Trigonal NaAgCrF6 from first principles

The starting structure is that of Na2GeF6 (P321), with Ge replaced by Cr, and the Na on one of its sites replaced by Ag.

Method
VASP relaxed the atoms and the lattice in PBE+U, with PBE PAW potentials (F, Na_pv, Cr_pv, Ag), a 520 eV cutoff, Gaussian smearing of 0.05 eV, U = 3.7 eV on Cr d and 3×3×5 k-points along the computed cell's own vectors. r2SCAN was run once at that geometry, with no U, from the same starting spins. Its potential for Cr has the 3p shell in the core. The spins are collinear and spin–orbit coupling is left out, so no moment has an orbital part. An atom's moment is the part within a sphere round it, so the atoms' moments needn't add up to the cell's. In a test, such moments on V to Ni lay typically 0.2 to 0.4 μB from measured ordered moments. In a test, a search of spin orders like the one below ended with antiparallel spins for three in four known antiferromagnets, and with parallel ones for seven in eight ferromagnets.

Computing times, on virtual CPUs of a shared Intel Xeon server
Method | k-points | Work | Runs | Total CPU time
PBE+U (VASP) | 3×3×5 | 1 cell of 27 atoms, relaxed | 4 | 7 h
r2SCAN (VASP) | 3×3×5 | 1 cell of 27 atoms, fixed geometry | 1 | 1.7 h
A total includes any relaxation, mostly from another method's geometry, and further runs for band edges, spin states, other properties or references, whose cells and meshes can differ.

The PBE+U formation energy is against the pure elements, each relaxed by the same method but with no U on Cr. It includes the fitted corrections of Wang et al. (2021) that the Materials Project uses: −0.462 eV for each F and −1.999 eV for each Cr. In a test on known compounds, such values lay typically 0.05 eV per atom from measured enthalpies, and over 0.18 in one case of ten. It doesn't show whether the crystal is stable against other compounds.

Structure
The crystal is trigonal, P321 (No. 150), with a = 9.397 Å, c = 5.054 Å. These and the sites are of the conventional cell, and the computed one has 27 atoms.

Element | Site | Position | Spin moment in PBE+U (μB) | Spin moment in r2SCAN (μB)
F | 6g | 0.1956, 0.0863, 0.2806 | −0.07 | −0.05
F | 6g | 0.6144, 0.1397, 0.2182 | −0.10 | −0.08
F | 6g | 0.2047, 0.4754, 0.2087 | −0.01 | 0.01
Na | 3f | 0, 0.3821, 1/2 | 0.00 | 0.00
Cr | 2d | 1/3, 2/3, 0.0016 | 2.81 | 2.66
Cr | 1b | 0, 0, 1/2 | 2.83 | 2.72
Ag | 3e | 0, 0.7081, 0 | −0.50 | −0.49

Results
Net spin moment of the 27-atom cell: PBE+U gives 6.00 μB, r2SCAN gives 6.00 μB
Formation energy: PBE+U gives −2.527 eV/atom
Volume: PBE+U gives 14.32 Å³ per atom

In PBE+U the state given has antiparallel spins that don't cancel, and a gap at the computed k-points. Its spins started with sizes of 4 μB on Cr. The crystal was first relaxed from a start with parallel spins, and two other patterns of signs were then tried at that geometry. The first state is the one given. The nearest other had antiparallel spins that cancel, and lay 49 meV per atom of Cr above it. An order that wasn't tried may lie lower. The relaxation kept the symmetry of the atoms and their starting spins. Any distortions of under 0.02 Å were then averaged out.